Relaxed structures: Ni2Si3

One point defect at a time was put into Ni2Si3: Si vacancy (6-fold site); Ni vacancy. The perfect cell has 40 atoms. Its lattice was held, and the atoms relaxed.

A neutral Si vacancy (6-fold site) in Ni2Si3 (P63/mmc), 40-atom cell, relaxed in r2SCAN:
{"group": "P-6m2", "cell": {"a": 7.312, "c": 11.074}, "sites": [["Ni", "2h", "1/3", "2/3", 0.3941], ["Ni", "2i", "2/3", "1/3", 0.1067], ["Ni", "6n", 0.1709, 0.3418, 0.1082], ["Ni", "6n", 0.3341, 0.1671, 0.393], ["Si", "1b", 0, 0, 0.5], ["Si", "2h", "1/3", "2/3", 0.1893], ["Si", "2i", "2/3", "1/3", 0.3115], ["Si", "3j", 0.5009, 0.0019, 0], ["Si", "3k", 0.5003, 0.0005, 0.5], ["Si", "6n", 0.1659, 0.3319, 0.3147], ["Si", "6n", 0.3309, 0.1654, 0.1836]]}

A neutral Si vacancy (6-fold site) in Ni2Si3 (P63/mmc), 40-atom cell, relaxed in PBEsol:
{"group": "P-6m2", "cell": {"a": 7.302, "c": 11.063}, "sites": [["Ni", "2h", "1/3", "2/3", 0.3943], ["Ni", "2i", "2/3", "1/3", 0.1066], ["Ni", "6n", 0.1707, 0.3415, 0.1077], ["Ni", "6n", 0.3341, 0.1671, 0.3931], ["Si", "1b", 0, 0, 0.5], ["Si", "2h", "1/3", "2/3", 0.1884], ["Si", "2i", "2/3", "1/3", 0.3121], ["Si", "3j", 0.5009, 0.0019, 0], ["Si", "3k", 0.5004, 0.0008, 0.5], ["Si", "6n", 0.166, 0.3321, 0.3152], ["Si", "6n", 0.3304, 0.1652, 0.1825]]}

A neutral Ni vacancy in Ni2Si3 (P63/mmc), 40-atom cell, relaxed in r2SCAN:
{"group": "P3m1", "cell": {"a": 7.312, "c": 11.074}, "sites": [["Ni", "1a", 0, 0, 0.3441], ["Ni", "1c", "2/3", "1/3", 0.6428], ["Ni", "1c", "2/3", "1/3", 0.8575], ["Ni", "3d", 0.1645, 0.3289, 0.8558], ["Ni", "3d", 0.1657, 0.3314, 0.6412], ["Ni", "3d", 0.5004, 0.0007, 0.1435], ["Ni", "3d", 0.5006, 0.0011, 0.3585], ["Si", "1a", 0, 0, 0.5585], ["Si", "1a", 0, 0, 0.9578], ["Si", "1b", "1/3", "2/3", 0.2563], ["Si", "1b", "1/3", "2/3", 0.7464], ["Si", "1c", "2/3", "1/3", 0.063], ["Si", "1c", "2/3", "1/3", 0.4343], ["Si", "3d", 0.0005, 0.5003, 0.5644], ["Si", "3d", 0.0042, 0.5021, 0.9349], ["Si", "3d", 0.1652, 0.3304, 0.4327], ["Si", "3d", 0.1653, 0.3306, 0.065], ["Si", "3d", 0.3338, 0.1669, 0.7484], ["Si", "3d", 0.3369, 0.1685, 0.2542]]}

A neutral Ni vacancy in Ni2Si3 (P63/mmc), 40-atom cell, relaxed in PBEsol:
{"group": "P3m1", "cell": {"a": 7.302, "c": 11.063}, "sites": [["Ni", "1a", 0, 0, 0.3428], ["Ni", "1c", "2/3", "1/3", 0.6435], ["Ni", "1c", "2/3", "1/3", 0.8581], ["Ni", "3d", 0.1644, 0.3288, 0.8563], ["Ni", "3d", 0.1656, 0.3312, 0.6416], ["Ni", "3d", 0.5001, 0.0001, 0.1434], ["Ni", "3d", 0.5006, 0.0013, 0.3581], ["Si", "1a", 0, 0, 0.5594], ["Si", "1a", 0, 0, 0.9528], ["Si", "1b", "1/3", "2/3", 0.255], ["Si", "1b", "1/3", "2/3", 0.7474], ["Si", "1c", "2/3", "1/3", 0.0642], ["Si", "1c", "2/3", "1/3", 0.4341], ["Si", "3d", 0.0005, 0.5003, 0.5651], ["Si", "3d", 0.0048, 0.5024, 0.9346], ["Si", "3d", 0.163, 0.3259, 0.0678], ["Si", "3d", 0.165, 0.3301, 0.4319], ["Si", "3d", 0.3336, 0.1668, 0.7495], ["Si", "3d", 0.3358, 0.1679, 0.2515]]}
